Relaxed structures from a DFT study of interstitial Al in CaF2 (Fm-3m)

They can include metastable forms and reference structures, such as a clean host or a free molecule. Learned potentials proposed many of the starting structures, and made any amorphous part.

A periodic cell (AlCa20F40, charge +3), relaxed in r2SCAN:
61
Lattice="-2.7192 5.4383 8.1575 8.1575 5.4383 2.7192 -8.1575 5.4383 -2.7192" pbc="T T T"
F -6.755 6.833 -1.305
Ca -2.724 2.758 0
Ca -5.396 5.459 -0.047
Ca -0.051 5.465 0.042
Ca -2.723 8.282 -0.006
Ca -0.049 0.114 0.05
F -4.069 4.108 1.283
F 4.038 4.149 1.345
F 1.425 4.18 1.285
F 1.31 6.83 1.298
F -4.182 6.91 1.274
F -1.451 6.86 1.34
F -3.974 9.668 1.319
F -1.328 9.586 1.369
F 1.284 9.619 1.429
F -1.382 4.195 1.499
F -6.894 7.16 1.481
F -9.05 8.707 1.82
Ca 0.131 2.893 2.496
Ca -2.895 5.574 2.587
Ca -0.041 8.099 2.626
Ca -5.225 8.397 2.579
Ca 2.76 5.557 2.664
Ca -2.636 10.895 2.745
F -7.272 8.707 3.614
F 1.435 4.266 4.003
F 4.145 6.807 4.037
F -4.312 6.899 4.034
F -1.509 9.166 4.006
F 1.497 9.483 3.984
F -1.507 6.47 4.101
F 1.294 6.901 4.085
F -4.16 9.636 4.118
F -9.596 9.709 4.149
F -3.849 12.338 4.117
F 6.825 6.919 4.21
F -0.974 11.719 4.417
Ca -0.003 5.483 5.434
Ca 2.865 8.061 5.394
Ca -0.002 9.946 5.434
Al -0.005 12.844 5.437
Ca -2.87 8.063 5.475
Ca -5.27 11.014 5.564
Ca -2.942 13.837 5.574
F 0.963 11.72 6.461
F -6.78 9.635 6.653
F -1.274 12.602 6.674
F 1.511 6.465 6.759
F -4.147 6.812 6.835
F -1.295 6.909 6.782
F 4.154 9.639 6.754
F -6.718 12.298 6.806
F 1.501 9.164 6.863
F -4.093 9.546 6.87
F -1.501 9.489 6.886
F -3.984 12.348 6.876
Ca 2.63 10.895 8.128
Ca 0.035 8.105 8.245
Ca -0.14 13.769 8.381
F 1.33 12.36 9.38
F 3.968 9.671 9.552

A periodic cell (AlCa20F40, charge -1), relaxed in r2SCAN:
61
Lattice="-2.7192 5.4383 8.1575 8.1575 5.4383 2.7192 -8.1575 5.4383 -2.7192" pbc="T T T"
F -6.829 6.595 -1.541
Ca -2.716 2.649 -0.052
Ca -5.282 5.531 -0.069
Ca -0.036 5.388 -0.007
Ca -2.725 8.123 0.014
F -5.87 7.772 0.422
F -3.961 4.035 1.262
F -1.32 3.98 1.277
F 1.342 4.061 1.302
F -1.378 6.683 1.349
F 4.047 4.092 1.433
F -3.896 6.666 1.441
F 4.014 6.755 1.447
F -4.132 9.521 1.418
F -1.506 9.521 1.409
F 1.344 6.627 1.474
F 1.489 9.496 1.675
Ca 0.095 2.565 2.491
Ca -0.071 8.118 2.503
Al -8.205 8.762 2.493
Ca -2.635 5.3 2.742
Ca -5.323 8.005 2.669
Ca -2.781 10.878 2.72
Ca 2.686 5.369 2.786
F -6.443 9.867 3.527
F -1.518 3.583 3.852
F 0.744 4.57 3.905
F -1.36 6.728 4.009
F 6.783 6.696 4.036
F -4.016 6.734 4.092
F 4.047 6.789 4.109
F 1.408 7.238 4.059
F -1.142 9.343 4.106
F -3.947 9.454 4.091
F -4.137 12.259 4.067
F -1.56 11.931 4.192
F 1.704 10.174 4.362
Ca -5.409 10.826 5.345
Ca -2.702 8.126 5.433
Ca 2.8 8.353 5.448
Ca 0.14 6.06 5.493
Ca -0.035 10.899 5.504
Ca -2.832 13.475 5.605
F -6.783 9.474 6.59
F -6.715 12.223 6.741
F -4.068 6.741 6.8
F -1.389 6.839 6.822
F -4.099 9.448 6.755
F -1.385 9.433 6.81
F 4.089 9.541 6.837
F -4.159 12.094 6.789
F 1.456 7.04 6.9
F 1.316 9.588 6.896
F -1.34 12.015 6.882
F 1.462 12.345 6.981
F -2.497 13.843 8.036
Ca -2.734 16.11 8.095
Ca 2.688 10.905 8.182
Ca 0.003 8.191 8.267
Ca -0.199 13.495 8.26
F 3.91 9.511 9.447

A periodic cell (AlCa20F40, charge -3), relaxed in r2SCAN:
61
Lattice="-2.7192 5.4383 8.1575 8.1575 5.4383 2.7192 -8.1575 5.4383 -2.7192" pbc="T T T"
F -6.833 6.675 -1.406
F -3.997 4.14 -1.25
Ca -2.719 2.709 -0.003
Ca -5.356 5.502 0.005
Ca -0.082 5.503 -0.01
Ca -2.719 8.212 -0.002
F -5.694 8.385 0.192
F -1.441 4.14 1.245
F 1.163 4.145 1.269
F -4.072 4.091 1.392
F -6.752 6.508 1.389
F 1.398 6.677 1.398
F -3.964 6.758 1.382
F -1.381 6.83 1.351
F 4.043 6.823 1.408
F -3.959 9.586 1.442
F -1.366 9.632 1.356
F 1.558 9.584 1.439
Ca 0.07 8.248 2.466
Ca -5.505 8.102 2.566
Ca -2.696 5.422 2.73
Al -8.184 9.351 2.74
Ca -2.686 10.934 2.717
Ca 0.11 2.611 2.78
Ca 2.632 5.299 2.832
F -1.64 3.768 3.783
F -1.488 6.958 3.92
F 1.525 7.024 3.933
F 6.829 6.824 4.024
F -1.318 9.467 4.029
F -1.343 12.076 4.036
F 4.116 6.821 4.111
F -4.125 6.862 4.059
F 1.372 9.463 4.104
F -4.005 9.626 4.067
F -4.031 12.303 4.095
F -6.509 9.201 4.368
Ca 0 6.624 5.437
Ca -2.833 8.249 5.401
Ca 0.001 10.831 5.434
Ca -5.461 10.859 5.421
Ca 2.833 8.249 5.47
Ca -2.647 13.547 5.583
F -4.118 6.82 6.76
F -4.085 9.53 6.761
F -1.369 9.463 6.764
F 1.32 9.466 6.84
F 4.009 9.623 6.805
F -1.405 11.948 6.759
F 1.341 12.073 6.835
F -4.19 12.199 6.767
F -6.775 12.268 6.801
F -1.527 7.022 6.938
F 1.487 6.959 6.954
F -2.464 13.82 7.962
Ca -2.633 16.176 8.04
Ca -0.109 13.493 8.082
Ca 2.686 10.933 8.152
Ca -0.069 8.246 8.402
F 3.962 9.586 9.429
F 1.368 9.63 9.514

A periodic cell (AlCa20F40, charge -2, atomic moments summing to 0.4 μB), relaxed in r2SCAN:
61
Lattice="-2.7192 5.4383 8.1575 8.1575 5.4383 2.7192 -8.1575 5.4383 -2.7192" pbc="T T T"
F -6.833 6.692 -1.422
F -4.034 4.096 -1.296
Ca -2.718 2.704 -0.003
Ca -5.377 5.512 0.012
Ca -0.064 5.512 -0.016
Ca -2.716 8.211 -0.003
F -5.681 8.388 0.189
F -1.402 4.095 1.293
F 1.194 4.164 1.256
F -4.065 4.097 1.372
F -6.784 6.555 1.408
F 1.394 6.689 1.418
F -3.963 6.756 1.379
F -1.381 6.805 1.357
F 4.043 6.804 1.408
F -1.384 9.621 1.375
F 1.527 9.603 1.45
F -3.96 9.601 1.452
Ca 0.051 8.244 2.477
Ca -5.436 8.114 2.554
Ca 0.117 2.636 2.705
Ca -2.693 5.412 2.717
Al -8.158 9.329 2.722
Ca -2.678 10.939 2.744
Ca 2.674 5.304 2.802
F -1.539 3.851 3.892
F -1.48 6.943 3.934
F -4.116 6.842 4.047
F 6.833 6.807 4.026
F 1.519 6.987 3.955
F -1.335 9.478 4.049
F 4.125 6.823 4.117
F 1.361 9.457 4.107
F -4.048 9.591 4.069
F -1.33 12.148 4.055
F -4.042 12.281 4.104
F -6.617 9.281 4.264
Ca 0.001 6.544 5.432
Ca -2.839 8.24 5.413
Ca -5.466 10.849 5.434
Ca -0.001 10.813 5.435
Ca 2.838 8.241 5.457
Ca -2.717 13.551 5.598
F -1.376 11.989 6.745
F -4.123 6.822 6.756
F -4.092 9.535 6.781
F -1.362 9.453 6.76
F 1.335 9.476 6.82
F 4.049 9.589 6.802
F 1.328 12.142 6.817
F -6.777 12.244 6.796
F -4.195 12.192 6.77
F 1.477 6.941 6.936
F -1.519 6.982 6.912
F -2.484 13.814 7.974
Ca 2.681 10.937 8.127
Ca -2.671 16.18 8.07
Ca -0.118 13.508 8.163
Ca -0.052 8.24 8.387
F 3.967 9.601 9.418
F 1.386 9.617 9.496

A periodic cell (AlCa20F40, atomic moments summing to 0.4 μB), relaxed in r2SCAN:
61
Lattice="-2.7192 5.4383 8.1575 8.1575 5.4383 2.7192 -8.1575 5.4383 -2.7192" pbc="T T T"
F -6.764 6.73 -1.457
F -4.074 6.81 -1.338
Ca -2.703 2.681 -0.074
Ca 0.001 5.406 0.007
Ca -5.352 5.452 -0.026
Ca -2.689 8.151 0.008
F -6.66 6.89 1.229
F -1.335 4.015 1.294
F -3.985 4.098 1.294
F 1.367 4.038 1.443
F 4.055 4.111 1.401
F 1.365 6.695 1.402
F -4.005 6.788 1.384
F -1.341 6.765 1.379
F 4.051 6.791 1.362
F -4.209 9.498 1.369
F -1.441 9.521 1.383
F 1.48 9.586 1.467
Ca -0.02 2.514 2.481
Ca 0.039 8.225 2.584
Al -8.387 8.976 2.578
Ca -2.655 5.424 2.708
Ca 2.745 5.468 2.721
Ca -2.737 10.843 2.709
Ca -5.347 8.085 2.765
F -6.64 9.796 3.833
F -1.438 3.775 3.876
F 6.787 6.692 3.935
F -1.32 12.086 3.921
F -1.277 6.8 4.037
F 1.529 7.016 4.008
F 0.988 4.307 4.097
F -4.006 6.773 4.066
F 4.125 6.804 4.091
F -1.298 9.444 4.078
F -4.024 9.479 4.089
F 1.442 9.605 4.106
F -4.042 12.203 4.083
Ca -2.697 8.156 5.444
Ca 2.874 8.296 5.431
Ca -5.412 10.851 5.443
Ca 0.042 10.919 5.38
Ca 0.216 6.146 5.524
Ca -2.886 13.466 5.612
F -4.049 6.782 6.746
F -6.777 9.469 6.665
F -1.401 11.939 6.724
F -1.322 9.418 6.821
F -4.057 9.486 6.771
F 4.141 9.534 6.811
F 1.381 9.602 6.785
F -4.186 12.122 6.844
F -1.339 6.833 6.856
F 1.558 7.064 6.944
F 1.428 12.285 6.852
F -2.373 13.923 7.804
Ca 2.718 10.907 8.145
Ca -2.712 16.166 8.083
Ca 0.029 8.243 8.244
Ca -0.155 13.503 8.167
F 3.904 9.548 9.437

A periodic cell (AlCa20F40, charge +2, atomic moments summing to 0.5 μB), relaxed in r2SCAN:
61
Lattice="-2.7192 5.4383 8.1575 8.1575 5.4383 2.7192 -8.1575 5.4383 -2.7192" pbc="T T T"
F -6.779 6.721 -1.434
F -4.096 6.781 -1.362
Ca -2.719 2.684 -0.003
Ca -5.421 5.401 -0.049
Ca -0.016 5.402 0.044
Ca -2.719 8.122 -0.003
F 1.343 9.473 1.245
F -4.057 4.072 1.314
F -4.024 6.723 1.335
F -6.733 6.838 1.29
F -1.401 9.511 1.333
F -1.349 4.018 1.421
F 4.122 4.073 1.381
F 1.341 6.722 1.429
F 4.104 6.722 1.412
F -1.342 6.783 1.356
F -4.15 9.452 1.366
F 1.376 4.035 1.468
Ca 0 2.549 2.524
Ca -2.689 5.418 2.682
Ca 2.753 5.42 2.748
Ca -5.247 7.988 2.725
Ca -0.027 8.225 2.662
Al -8.157 8.754 2.715
Ca -2.766 10.835 2.699
F -9.363 9.524 3.864
F -6.994 9.49 3.937
F 6.772 6.721 4.02
F -1.4 6.884 4.02
F 1.413 6.893 4.035
F 1.343 9.559 4.038
F -1.425 12.257 4.012
F -4.006 6.721 4.098
F 4.078 6.782 4.095
F -4.184 9.475 4.093
F -1.394 9.549 4.092
F -4.151 12.159 4.054
F -1.164 4.053 4.214
F 1.206 4.087 4.287
Ca 0 6.022 5.436
Ca 2.772 8.225 5.407
Ca 0 10.893 5.436
Ca -2.911 13.426 5.427
Ca -2.772 8.226 5.464
Ca -5.468 10.855 5.471
F -6.808 9.455 6.73
F -4.078 6.781 6.777
F -1.413 6.893 6.836
F -4.101 9.509 6.837
F 1.394 9.548 6.778
F 4.183 9.475 6.778
F -1.343 9.559 6.834
F -4.133 12.16 6.818
F 1.4 6.882 6.852
F -1.424 12.277 6.862
F 1.425 12.259 6.859
Ca 0.027 8.225 8.21
Ca 2.765 10.836 8.171
Ca 0 13.427 8.346
F 4.149 9.452 9.504
Ca 5.405 10.857 10.842

A periodic cell (AlCa20F40, charge -5), relaxed in r2SCAN:
61
Lattice="-2.7192 5.4383 8.1575 8.1575 5.4383 2.7192 -8.1575 5.4383 -2.7192" pbc="T T T"
F -4.168 6.906 -1.332
F -4.14 4.253 -1.223
Ca -2.72 2.836 -0.004
Ca -2.718 8.274 -0.003
Ca -5.579 5.76 0.16
F -5.892 8.031 0.468
F 1.318 1.452 1.12
F -1.298 4.254 1.216
F 1.322 4.287 1.323
F -1.271 6.907 1.327
F -1.344 9.653 1.313
F -4.033 4.213 1.372
F 4.064 4.214 1.401
F -3.806 6.845 1.369
F -3.939 9.686 1.42
F 1.399 9.726 1.391
F 4.065 6.847 1.63
F 1.401 6.89 1.595
Ca -0.006 2.809 2.571
Ca 0.026 8.367 2.606
F -5.97 6.111 2.701
Ca -5.297 8.242 2.711
Al -8.154 9.047 2.715
Ca -2.568 5.441 2.766
Ca 2.675 5.441 2.868
Ca -2.549 11.201 2.866
F -0.032 11.55 3.248
F 6.813 6.849 3.802
F -1.33 7.048 3.926
F -3.84 6.898 4.034
F -1.372 9.525 4.046
F -4.042 9.727 4.035
F 1.51 7.051 4.103
F 1.392 9.535 4.059
F -4.317 12.334 4.118
F 4.109 6.903 4.169
F -5.904 8.039 4.986
Ca 0.001 6.209 5.435
Ca -2.829 8.37 5.411
Ca -5.59 10.879 5.385
Ca 0 10.983 5.435
F -2.188 11.551 5.447
Ca -2.863 13.685 5.442
Ca 2.83 8.37 5.461
F 5.904 8.043 5.884
F -4.108 6.903 6.702
F -1.509 7.051 6.769
F -1.392 9.534 6.812
F 1.37 9.525 6.825
F -4.124 9.651 6.779
F 4.043 9.729 6.836
F -4.351 12.282 6.781
F 1.33 7.048 6.946
F 0.027 11.547 7.623
F -2.266 13.469 7.684
Ca -2.673 5.44 8.003
Ca -2.578 11.198 7.992
Ca 2.549 11.2 8.004
Ca -0.026 8.367 8.266
Ca 0.005 13.684 8.298
F 3.939 9.688 9.452

A periodic cell (AlCa20F40, charge -4, atomic moments summing to 0.3 μB), relaxed in r2SCAN:
61
Lattice="-2.7192 5.4383 8.1575 8.1575 5.4383 2.7192 -8.1575 5.4383 -2.7192" pbc="T T T"
F -4.165 6.909 -1.315
F -4.145 4.259 -1.23
Ca -2.721 2.842 -0.005
Ca -2.718 8.28 -0.002
Ca -5.59 5.767 0.172
F -5.924 8.043 0.493
F 1.318 1.446 1.125
F -1.295 4.26 1.22
F 1.331 4.291 1.316
F -1.274 6.91 1.31
F -1.348 9.661 1.326
F -4.045 4.221 1.367
F 4.068 4.219 1.39
F -3.819 6.855 1.381
F -3.945 9.693 1.42
F 1.39 9.733 1.393
F 1.4 6.882 1.588
F 4.053 6.857 1.617
Ca -0.006 2.813 2.514
Ca 0.017 8.349 2.59
Ca -2.584 5.444 2.735
F -6.04 6.166 2.706
Ca -5.237 8.25 2.713
Al -8.155 9.102 2.713
Ca 2.699 5.444 2.853
Ca -2.538 11.208 2.874
F -0.03 11.606 3.318
F 6.821 6.86 3.815
F -1.327 7.01 3.917
F -3.846 6.885 4.034
F -4.035 9.733 4.045
F 1.518 7.018 4.106
F -1.369 9.499 4.054
F 1.386 9.509 4.061
F -4.311 12.324 4.118
F 4.126 6.907 4.163
F -5.925 8.055 4.96
Ca 0.004 6.21 5.431
Ca -2.844 8.347 5.421
Ca 2.848 8.35 5.45
Ca -5.569 10.88 5.416
Ca 0 10.852 5.436
Ca -2.919 13.687 5.44
F -2.12 11.602 5.452
F 5.926 8.056 5.913
F -4.126 6.906 6.708
F -1.517 7.004 6.762
F -1.384 9.5 6.809
F 1.371 9.497 6.816
F -4.111 9.657 6.783
F 4.039 9.735 6.827
F -4.339 12.293 6.771
F 1.327 7.004 6.956
F 0.026 11.599 7.556
F -2.24 13.486 7.664
Ca -2.705 5.448 8.023
Ca -2.567 11.203 7.979
Ca 2.538 11.207 7.997
Ca -0.014 8.347 8.28
Ca 0.003 13.685 8.352
F 3.947 9.695 9.45

A periodic cell (AlCa20F40, charge -2, atomic moments summing to 0.3 μB), relaxed in r2SCAN:
61
Lattice="-2.7192 5.4383 8.1575 8.1575 5.4383 2.7192 -8.1575 5.4383 -2.7192" pbc="T T T"
F -6.774 6.677 -1.431
Ca -5.282 5.479 -0.063
Ca -2.661 8.099 -0.051
Ca -2.643 2.625 -0.019
F -5.945 8.339 0.449
F 1.231 4.107 1.229
F -1.38 9.525 1.191
F -4.12 4.028 1.31
F -1.369 4.006 1.269
F -3.844 6.68 1.292
F -1.301 6.653 1.312
F -3.871 9.445 1.406
F 4.168 6.609 1.542
F 1.425 9.546 1.562
F -6.335 5.862 1.819
F 1.46 6.769 2.045
Ca 0.019 2.649 2.546
Ca -0.151 8.217 2.481
Ca -5.306 7.925 2.575
Ca 2.839 5.144 2.726
Ca -2.598 5.302 2.683
Ca -2.739 10.954 2.718
Al -8.211 8.791 2.91
F -1.1 9.841 3.783
F -0.582 4.507 3.909
F 6.944 6.651 3.891
F -1.492 7.046 3.91
F -3.976 6.619 3.989
F -4.162 9.396 4.013
F 4.22 6.838 4.062
F -4.246 12.063 4.093
F 0.931 8.267 4.444
F -6.364 7.364 4.53
F 2.123 5.708 4.74
Ca 0.095 6.24 5.28
Ca -5.552 10.746 5.339
Ca -2.84 8.156 5.392
Ca 2.884 8.075 5.481
Ca -2.909 13.331 5.499
Ca -0.047 10.776 5.599
F -2.25 11.221 5.674
F 6.157 7.581 6.12
F -1.257 9.129 6.622
F -4.062 6.752 6.711
F -6.83 12.19 6.743
F -1.484 6.709 6.754
F -6.771 9.406 6.775
F -4.116 9.45 6.759
F 4.255 9.438 6.793
F 1.537 9.553 6.757
F -4.363 12.082 6.774
F 1.362 6.956 6.946
F -0.366 11.256 7.782
F -2.289 13.288 7.87
Ca -2.668 10.913 7.958
Ca 2.734 10.887 8.126
Ca -2.608 16.126 8.052
Ca -0.02 8.199 8.234
Ca -0.073 13.33 8.52
F 4.097 9.505 9.412
F 1.467 9.411 9.46

A periodic cell (AlCa20F40, charge +1), relaxed in r2SCAN:
61
Lattice="-2.7192 5.4383 8.1575 8.1575 5.4383 2.7192 -8.1575 5.4383 -2.7192" pbc="T T T"
F -6.786 6.721 -1.447
F -4.102 6.771 -1.365
Ca -5.402 5.362 -0.079
Ca -2.719 2.664 -0.003
Ca -2.72 8.104 -0.003
Ca -0.036 5.361 0.074
F -6.641 6.755 1.201
F 1.352 9.461 1.25
F -4.038 4.064 1.307
F -4.003 6.712 1.343
F -1.408 9.501 1.319
F -1.36 3.982 1.437
F 4.127 4.062 1.396
F 1.348 6.722 1.442
F 4.092 6.711 1.433
F -1.336 6.773 1.358
F -4.155 9.422 1.356
F 1.367 4.023 1.464
Ca 0.006 2.532 2.589
Ca -2.666 5.415 2.707
Ca -5.311 7.971 2.719
Ca -0.018 8.244 2.666
Al -8.157 8.755 2.716
Ca -2.796 10.802 2.68
Ca 2.729 5.413 2.768
F -9.384 9.647 3.931
F -6.953 9.661 3.934
F -1.518 12.2 3.917
F 6.785 6.711 4
F -1.391 6.945 4.024
F 1.414 6.94 4.045
F 1.343 9.569 4.048
F -3.995 6.722 4.087
F 4.077 6.774 4.1
F -4.189 9.462 4.084
F -1.388 9.573 4.095
F -4.163 12.16 4.066
F -1.204 4.224 4.219
F 1.226 4.209 4.222
Ca 0 6.024 5.436
Ca 2.772 8.244 5.417
Ca -5.491 10.852 5.446
Ca 0 11.015 5.436
Ca -2.846 13.41 5.434
Ca -2.772 8.245 5.454
F -6.797 9.42 6.716
F -4.077 6.773 6.771
F -1.415 6.94 6.826
F 1.392 6.945 6.85
F -4.119 9.5 6.846
F 4.189 9.461 6.788
F -1.342 9.569 6.823
F 1.388 9.572 6.775
F -4.154 12.149 6.809
F -1.517 12.193 6.952
F 1.517 12.2 6.954
Ca 0.018 8.244 8.206
Ca 2.794 10.802 8.191
Ca -0.007 13.409 8.281
F 4.152 9.421 9.514
Ca 5.428 10.851 10.822

A periodic cell (AlCa20F40, charge +3), relaxed in HSE06:
61
Lattice="-2.7192 5.4383 8.1575 8.1575 5.4383 2.7192 -8.1575 5.4383 -2.7192" pbc="T T T"
F -6.749 6.833 -1.301
Ca -5.389 5.46 -0.051
Ca -2.719 2.752 -0.004
Ca -0.057 5.459 0.045
Ca -2.724 8.275 -0.003
Ca -0.04 0.112 0.052
F -4.061 4.106 1.272
F 1.417 4.174 1.282
F 1.304 6.833 1.296
F -4.181 6.901 1.285
F -1.451 6.864 1.343
F -3.967 9.659 1.325
F -1.327 9.592 1.367
F 1.295 9.612 1.43
F -1.375 4.195 1.507
F -6.893 7.184 1.479
Ca 0.134 2.891 2.493
Ca -2.892 5.571 2.589
Ca -0.046 8.1 2.625
Ca -5.22 8.394 2.583
Ca 2.752 5.547 2.662
Ca -2.639 10.893 2.741
F -7.266 8.706 3.62
F 1.441 4.286 4.003
F 4.135 6.811 4.026
F -4.311 6.904 4.048
F -1.5 9.15 4.017
F 1.499 9.499 3.987
F -1.506 6.447 4.1
F 1.292 6.917 4.085
F -4.17 9.64 4.114
F -9.606 9.726 4.149
F -3.851 12.343 4.103
F 6.823 6.915 4.217
F -0.969 11.714 4.425
F -0.898 3.268 4.532
Ca -0.002 5.49 5.436
Ca 2.864 8.063 5.389
Ca -0.003 9.953 5.434
Al -0.004 12.853 5.437
Ca -2.871 8.064 5.482
Ca -5.272 11.007 5.561
Ca -2.944 13.832 5.568
F 0.959 11.714 6.45
F -6.789 9.634 6.647
F -1.273 12.625 6.675
F 1.504 6.446 6.767
F -4.14 6.811 6.844
F -1.295 6.92 6.783
F 4.164 9.64 6.756
F -6.713 12.302 6.806
F 1.493 9.15 6.855
F -4.102 9.546 6.879
F -1.503 9.501 6.883
F -3.985 12.339 6.866
Ca 2.633 10.896 8.131
Ca 0.036 8.101 8.248
Ca -0.139 13.768 8.377
F 1.327 12.354 9.376
F 1.321 9.592 9.503
F 3.961 9.659 9.546

A periodic cell (AlCa20F40, charge +2, net moment 1 μB), relaxed in HSE06:
61
Lattice="-2.7192 5.4383 8.1575 8.1575 5.4383 2.7192 -8.1575 5.4383 -2.7192" pbc="T T T"
F -6.792 6.723 -1.434
F -4.098 6.781 -1.357
Ca -5.429 5.404 -0.051
Ca -2.719 2.687 -0.003
Ca -0.009 5.403 0.045
Ca -2.719 8.125 -0.003
F 1.333 9.464 1.243
F -4.061 4.071 1.31
F -4.019 6.725 1.342
F -6.73 6.835 1.286
F -1.408 9.51 1.338
F -1.345 4.016 1.422
F 4.127 4.071 1.375
F 1.354 6.723 1.428
F 4.096 6.725 1.417
F -1.34 6.78 1.351
F -4.15 9.452 1.372
F 1.386 4.026 1.471
Ca 0.002 2.546 2.52
Ca -2.686 5.416 2.676
Ca -5.243 7.984 2.725
Ca -0.032 8.227 2.656
Al -8.157 8.768 2.716
Ca -2.768 10.838 2.707
Ca 2.759 5.418 2.751
F -9.365 9.523 3.864
F -6.996 9.489 3.938
F 6.781 6.725 4.016
F -1.389 6.886 4.024
F 1.409 6.896 4.046
F 1.338 9.56 4.032
F -1.429 12.255 4.009
F -4.006 6.723 4.083
F 4.084 6.779 4.095
F -4.187 9.465 4.102
F -1.401 9.549 4.098
F -4.151 12.162 4.068
F -1.162 4.051 4.213
F 1.208 4.085 4.288
Ca 0 6.043 5.435
Ca 2.778 8.227 5.403
Ca 0 10.895 5.435
Ca -2.914 13.422 5.427
Ca -2.778 8.227 5.468
Ca -5.472 10.854 5.476
F -6.813 9.454 6.73
F -4.084 6.779 6.776
F -1.409 6.896 6.825
F 1.39 6.886 6.847
F -4.097 9.509 6.842
F 1.401 9.549 6.773
F 4.188 9.465 6.769
F -1.338 9.56 6.838
F -4.138 12.163 6.81
F -1.427 12.273 6.866
F 1.429 12.254 6.862
Ca 0.032 8.227 8.214
Ca 2.768 10.838 8.164
Ca -0.002 13.422 8.351
F 4.15 9.452 9.499
Ca 5.399 10.856 10.84

A periodic cell (AlCa20F40, charge +1), relaxed in HSE06:
61
Lattice="-2.7192 5.4383 8.1575 8.1575 5.4383 2.7192 -8.1575 5.4383 -2.7192" pbc="T T T"
F -6.797 6.72 -1.452
F -4.106 6.77 -1.366
Ca -5.405 5.375 -0.074
Ca -2.719 2.663 -0.002
Ca -2.719 8.098 -0.004
Ca -0.032 5.376 0.069
F -6.641 6.762 1.194
F 1.348 9.452 1.244
F -4.053 4.057 1.318
F -1.402 9.496 1.331
F -1.353 3.985 1.423
F 4.12 4.058 1.384
F -3.996 6.712 1.351
F 1.36 6.72 1.446
F 4.09 6.71 1.437
F -1.333 6.77 1.361
F -4.153 9.423 1.363
F 1.37 4.013 1.469
Ca -0.005 2.521 2.579
Ca -2.666 5.412 2.704
Ca -5.305 7.96 2.718
Ca -0.016 8.232 2.663
Al -8.159 8.742 2.715
Ca -2.792 10.812 2.684
Ca 2.73 5.415 2.769
F -9.394 9.662 3.888
F -1.517 12.189 3.921
F 6.788 6.709 3.994
F -1.379 6.934 4.029
F -6.966 9.634 3.972
F 1.342 9.567 4.04
F -3.99 6.721 4.079
F 4.074 6.769 4.101
F 1.405 6.943 4.058
F -4.183 9.451 4.087
F -1.392 9.559 4.093
F -4.168 12.158 4.073
F -1.189 4.197 4.18
F 1.236 4.225 4.264
Ca 0 6.027 5.436
Ca 2.772 8.234 5.419
Ca -5.491 10.851 5.447
Ca 0.001 11.004 5.436
Ca -2.857 13.398 5.433
Ca -2.769 8.233 5.454
F -6.803 9.423 6.729
F -4.075 6.768 6.769
F -1.405 6.943 6.815
F 1.378 6.934 6.842
F -4.104 9.495 6.834
F 4.185 9.453 6.784
F -1.342 9.568 6.831
F 1.393 9.559 6.777
F -4.161 12.147 6.802
F 1.518 12.189 6.949
F -1.517 12.201 6.956
Ca 0.018 8.234 8.207
Ca 2.792 10.809 8.187
Ca 0.004 13.4 8.29
F 4.153 9.422 9.509
Ca 5.427 10.853 10.82

A periodic cell (AlCa20F40, net moment 1 μB), relaxed in HSE06:
61
Lattice="-2.7192 5.4383 8.1575 8.1575 5.4383 2.7192 -8.1575 5.4383 -2.7192" pbc="T T T"
F -6.776 6.738 -1.457
F -4.079 6.812 -1.33
Ca -2.705 2.688 -0.079
Ca -0.002 5.398 0.011
Ca -5.358 5.458 -0.02
Ca -2.697 8.151 0.012
F -6.65 6.897 1.228
F -1.334 4.011 1.28
F -3.99 4.1 1.296
F 1.371 4.035 1.439
F 4.046 4.11 1.403
F 1.369 6.701 1.402
F -3.994 6.791 1.39
F -1.339 6.762 1.377
F 4.053 6.787 1.376
F -4.219 9.503 1.371
F -1.446 9.515 1.38
F 1.475 9.584 1.474
Ca -0.018 2.525 2.485
Ca 0.03 8.223 2.593
Al -8.383 8.967 2.577
Ca -2.65 5.416 2.703
Ca 2.74 5.468 2.727
Ca -2.735 10.84 2.709
Ca -5.343 8.087 2.762
F -6.637 9.788 3.847
F -1.434 3.782 3.87
F 6.797 6.704 3.931
F -1.314 12.07 3.908
F -1.284 6.79 4.038
F 1.525 7.016 4.018
F 0.995 4.304 4.11
F -3.998 6.775 4.058
F 4.133 6.807 4.092
F -1.294 9.442 4.082
F -4.018 9.475 4.087
F 1.442 9.614 4.11
F -4.039 12.204 4.089
Ca -2.694 8.161 5.445
Ca 2.865 8.299 5.432
Ca -5.416 10.851 5.438
Ca 0.049 10.925 5.384
Ca 0.213 6.134 5.513
Ca -2.881 13.458 5.604
F -4.05 6.783 6.739
F -6.775 9.474 6.667
F -1.401 11.921 6.738
F -1.343 6.815 6.848
F -1.329 9.403 6.83
F -4.058 9.484 6.766
F 4.134 9.538 6.798
F 1.382 9.618 6.795
F -4.187 12.132 6.839
F 1.535 7.06 6.929
F 1.448 12.298 6.861
F -2.357 13.941 7.79
Ca 2.714 10.913 8.14
Ca -2.717 16.169 8.084
Ca 0.026 8.238 8.241
Ca -0.148 13.495 8.171
F 3.904 9.545 9.426
